Relaxed structures: MgCd5Te6

One point defect at a time was put into MgCd5Te6: Cd vacancy (site 3 of 3); Te vacancy (site 1 of 4); Te interstitial. The perfect cell has 24 atoms. Its lattice was held, and the atoms relaxed.

MgCd5Te6 (R3), relaxed in r2SCAN:
{"group": "R3", "cell": {"a": 8.004, "c": 22.729}, "sites": [["Cd", "3a", 0, 0, 0.6673], ["Cd", "3a", 0, 0, 0.9997], ["Cd", "9b", 0.0006, 0.3326, 0.1663], ["Mg", "3a", 0, 0, 0.3334], ["Te", "3a", 0, 0, 0.2099], ["Te", "3a", 0, 0, 0.5422], ["Te", "3a", 0, 0, 0.8746], ["Te", "9b", 0.0041, 0.3368, 0.0413]]}

MgCd5Te6 (R3), relaxed in PBEsol:
{"group": "R3", "cell": {"a": 7.928, "c": 22.512}, "sites": [["Cd", "3a", 0, 0, 0.6669], ["Cd", "3a", 0, 0, 0.9999], ["Cd", "9b", 0.0001, 0.3325, 0.1664], ["Mg", "3a", 0, 0, 0.3335], ["Te", "3a", 0, 0, 0.2094], ["Te", "3a", 0, 0, 0.5419], ["Te", "3a", 0, 0, 0.8748], ["Te", "9b", 0.002, 0.3351, 0.0415]]}

MgCd5Te6 (R3), relaxed in r2SCAN+D3(BJ):
{"group": "R3", "cell": {"a": 7.952, "c": 22.603}, "sites": [["Cd", "3a", 0, 0, 0.6675], ["Cd", "3a", 0, 0, 0.9996], ["Cd", "9b", 0.0008, 0.3349, 0.8329], ["Mg", "3a", 0, 0, 0.3334], ["Te", "3a", 0, 0, 0.2101], ["Te", "3a", 0, 0, 0.5424], ["Te", "3a", 0, 0, 0.8745], ["Te", "9b", 0.0044, 0.3369, 0.0413]]}

A neutral Cd vacancy (site 3 of 3) in MgCd5Te6 (R3), 24-atom cell, spin-polarized, relaxed in r2SCAN:
23
Lattice="4.002 6.9316 0 4.002 -6.9316 0 0 -4.6211 -15.1527" pbc="T T T"
Te 4.002 2.311 -12.563
Te 4.002 -2.311 -12.35
Te 4.002 -6.932 -12.317
Cd 2.576 -4.61 -11.415
Cd 6.707 -2.396 -11.415
Cd 2.723 0.074 -11.415
Te 2.666 -4.638 -8.54
Te 6.685 -2.304 -8.54
Te 2.655 0.01 -8.54
Mg 4.002 -6.932 -7.606
Cd 4.002 -2.311 -7.573
Cd 4.002 2.311 -7.54
Te 4.002 -6.932 -4.785
Te 4.002 -2.311 -4.705
Te 4.002 2.311 -4.688
Cd 2.684 -4.641 -3.682
Cd 6.679 -2.286 -3.682
Cd 2.642 -0.004 -3.682
Te 2.715 -4.723 -0.87
Te 6.734 -2.219 -0.87
Te 2.556 0.01 -0.87
Cd 4.002 -2.311 -0.045
Mg 4.002 2.311 -0.047

A neutral Cd vacancy (site 3 of 3) in MgCd5Te6 (R3), 24-atom cell, spin-polarized, relaxed in PBEsol:
23
Lattice="3.9641 6.8661 0 3.9641 -6.8661 0 0 -4.5774 -15.008" pbc="T T T"
Te 3.964 2.289 -12.5
Te 3.964 -6.866 -12.227
Te 3.964 -2.289 -12.248
Cd 2.542 -4.57 -11.322
Cd 6.651 -2.379 -11.322
Cd 2.699 0.084 -11.322
Te 2.627 -4.579 -8.472
Te 6.616 -2.301 -8.472
Te 2.649 0.014 -8.472
Mg 3.964 -6.866 -7.539
Cd 3.964 -2.289 -7.494
Cd 3.964 2.289 -7.437
Te 3.964 -6.866 -4.726
Te 3.964 -2.289 -4.654
Te 3.964 2.289 -4.609
Cd 2.668 -4.595 -3.607
Cd 6.61 -2.258 -3.607
Cd 2.615 -0.013 -3.607
Te 2.757 -4.754 -0.826
Te 6.703 -2.102 -0.826
Te 2.432 -0.01 -0.826
Cd 3.964 -2.289 -0.109
Mg 3.964 2.289 -0.102

A neutral Cd vacancy (site 3 of 3) in MgCd5Te6 (R3), 24-atom cell, spin-polarized, relaxed in r2SCAN+D3(BJ):
23
Lattice="3.9762 6.887 0 3.9762 -6.887 0 0 -4.5913 -15.0686" pbc="T T T"
Te 3.976 2.296 -12.551
Te 3.976 -2.296 -12.289
Te 3.976 -6.887 -12.249
Cd 2.544 -4.579 -11.358
Cd 6.67 -2.394 -11.358
Cd 2.715 0.086 -11.358
Te 2.645 -4.606 -8.499
Te 6.643 -2.293 -8.499
Te 2.641 0.012 -8.499
Mg 3.976 -6.887 -7.578
Cd 3.976 -2.296 -7.525
Cd 3.976 2.296 -7.482
Te 3.976 -6.887 -4.773
Te 3.976 -2.296 -4.671
Te 3.976 2.296 -4.646
Cd 2.673 -4.618 -3.646
Cd 6.639 -2.263 -3.646
Cd 2.617 -0.006 -3.646
Te 2.719 -4.728 -0.847
Te 6.711 -2.168 -0.847
Te 2.498 0.009 -0.847
Cd 3.976 -2.296 -0.051
Mg 3.976 2.296 -0.056

A neutral Te vacancy (site 1 of 4) in MgCd5Te6 (R3), 24-atom cell, relaxed in r2SCAN:
23
Lattice="4.002 6.9316 0 4.002 -6.9316 0 0 -4.6211 -15.1527" pbc="T T T"
Mg 4.008 -2.329 -15.072
Te 4.011 2.312 -12.405
Te 3.975 -6.975 -12.312
Te 4.028 -2.344 -12.227
Cd 2.624 -4.667 -11.279
Cd 2.68 0.026 -11.328
Cd 6.721 -2.387 -11.189
Te 2.664 -4.772 -8.395
Te 2.729 -0.053 -8.423
Te 6.839 -2.571 -8.296
Cd 4.096 -2.419 -7.563
Mg 4.043 -7.077 -7.533
Cd 4.159 1.994 -6.91
Te 4.085 -6.807 -4.726
Te 3.809 -2.333 -4.716
Cd 5.975 2.079 -4.158
Cd 3.196 0.475 -4.149
Cd 6.352 -1.807 -3.633
Te 2.508 -4.554 -1.177
Te 2.693 0.15 -1.162
Te 6.646 -2.305 -0.889
Cd 3.987 -6.787 -0.164
Cd 3.87 -2.244 -0.084

A neutral Te vacancy (site 1 of 4) in MgCd5Te6 (R3), 24-atom cell, relaxed in PBEsol:
23
Lattice="3.9641 6.8661 0 3.9641 -6.8661 0 0 -4.5774 -15.008" pbc="T T T"
Mg 3.975 -2.311 -14.916
Te 3.975 2.294 -12.303
Te 3.935 -6.909 -12.187
Te 3.992 -2.322 -12.08
Cd 2.59 -4.625 -11.16
Cd 2.657 0.036 -11.217
Cd 6.665 -2.372 -11.069
Te 2.62 -4.722 -8.306
Te 2.733 -0.046 -8.341
Te 6.786 -2.597 -8.209
Mg 4.007 -7.027 -7.479
Cd 4.067 -2.405 -7.509
Cd 4.132 1.949 -6.769
Te 4.054 -6.733 -4.677
Te 3.756 -2.312 -4.689
Cd 3.144 0.465 -4.129
Cd 5.933 2.076 -4.14
Cd 6.272 -1.77 -3.595
Te 2.491 -4.496 -1.194
Te 2.66 0.146 -1.177
Te 6.574 -2.269 -0.876
Cd 3.945 -6.71 -0.179
Cd 3.829 -2.213 -0.079

A neutral Te vacancy (site 1 of 4) in MgCd5Te6 (R3), 24-atom cell, relaxed in r2SCAN+D3(BJ):
23
Lattice="3.9762 6.887 0 3.9762 -6.887 0 0 -4.5913 -15.0686" pbc="T T T"
Mg 3.987 -2.318 -14.976
Te 3.986 2.3 -12.354
Te 3.95 -6.934 -12.246
Te 4.007 -2.331 -12.15
Cd 2.665 0.033 -11.261
Cd 2.602 -4.64 -11.209
Cd 6.685 -2.377 -11.109
Te 2.724 -0.034 -8.374
Te 2.627 -4.745 -8.343
Te 6.806 -2.569 -8.234
Mg 4.023 -7.031 -7.502
Cd 4.066 -2.408 -7.541
Cd 4.131 1.981 -6.795
Te 4.06 -6.757 -4.703
Te 3.778 -2.316 -4.699
Cd 3.142 0.482 -4.132
Cd 5.936 2.098 -4.145
Cd 6.325 -1.824 -3.629
Te 2.487 -4.521 -1.187
Te 2.68 0.151 -1.168
Te 6.609 -2.302 -0.891
Cd 3.961 -6.743 -0.18
Cd 3.847 -2.232 -0.086

A neutral Te interstitial in MgCd5Te6 (R3), 24-atom cell, relaxed in r2SCAN:
25
Lattice="4.002 6.9316 0 4.002 -6.9316 0 0 -4.6211 -15.1527" pbc="T T T"
Cd 4.084 -7.053 -15.13
Cd 0.154 -4.732 -15.037
Te 4.228 -2.645 -12.409
Te 4.077 -7.122 -12.313
Te 4.172 2.117 -12.226
Cd 2.828 -0.32 -11.677
Cd 2.833 -4.808 -11.214
Cd 6.817 -2.51 -11.241
Te 2.245 -1.305 -8.96
Te 6.113 -5.458 -8.872
Te 2.469 -4.772 -8.39
Te 6.553 -2.029 -8.441
Mg 4.103 -6.85 -7.507
Cd 4.092 -2.655 -7.349
Cd 4.004 2.729 -7.289
Te 4.113 -7.038 -4.73
Te 4.137 -2.407 -4.577
Te 4.121 2.255 -4.556
Cd 2.741 -0.086 -3.751
Cd 2.824 -4.746 -3.699
Cd 6.806 -2.364 -3.608
Te 2.789 -4.777 -0.888
Te 2.785 -0.114 -0.931
Te 2.811 4.481 -0.794
Mg 4.147 2.133 -0.028

A neutral Te interstitial in MgCd5Te6 (R3), 24-atom cell, relaxed in PBEsol:
25
Lattice="3.9641 6.8661 0 3.9641 -6.8661 0 0 -4.5774 -15.008" pbc="T T T"
Cd 4.041 -6.984 -14.971
Cd 0.151 -4.679 -14.885
Te 4.214 -2.631 -12.274
Te 4.064 -7.061 -12.181
Te 4.16 2.097 -12.1
Cd 2.834 -0.318 -11.566
Cd 2.834 -4.772 -11.095
Cd 6.777 -2.493 -11.126
Te 6.034 -5.38 -8.878
Te 2.184 -1.326 -8.904
Te 6.499 -2.011 -8.358
Te 2.436 -4.702 -8.304
Mg 4.088 -6.763 -7.425
Cd 4.046 -2.594 -7.287
Cd 3.927 2.665 -7.225
Te 4.063 -6.979 -4.666
Te 4.089 -2.385 -4.537
Te 4.069 2.226 -4.511
Cd 2.788 -4.7 -3.669
Cd 2.708 -0.093 -3.706
Cd 6.726 -2.352 -3.569
Te 2.775 -4.726 -0.883
Te 2.751 -0.122 -0.916
Te 2.773 4.458 -0.781
Mg 4.106 2.12 -0.029

A neutral Te interstitial in MgCd5Te6 (R3), 24-atom cell, relaxed in r2SCAN+D3(BJ):
25
Lattice="3.9762 6.887 0 3.9762 -6.887 0 0 -4.5913 -15.0686" pbc="T T T"
Cd 4.053 -7.004 -15.048
Cd 0.157 -4.692 -14.944
Te 4.222 -2.644 -12.341
Te 4.066 -7.082 -12.247
Te 4.175 2.102 -12.15
Cd 2.835 -0.324 -11.628
Cd 6.793 -2.502 -11.172
Cd 2.845 -4.787 -11.124
Te 6.057 -5.412 -8.862
Te 2.215 -1.304 -8.924
Te 6.48 -1.99 -8.399
Te 2.424 -4.747 -8.325
Mg 4.081 -6.803 -7.471
Cd 4.042 -2.64 -7.296
Cd 3.937 2.732 -7.248
Te 4.086 -7 -4.714
Te 4.116 -2.392 -4.543
Te 4.093 2.238 -4.536
Cd 2.808 -4.721 -3.685
Cd 2.721 -0.086 -3.734
Cd 6.77 -2.351 -3.574
Te 2.77 -4.746 -0.888
Te 2.766 -0.108 -0.931
Te 2.796 4.456 -0.777
Mg 4.121 2.12 -0.025
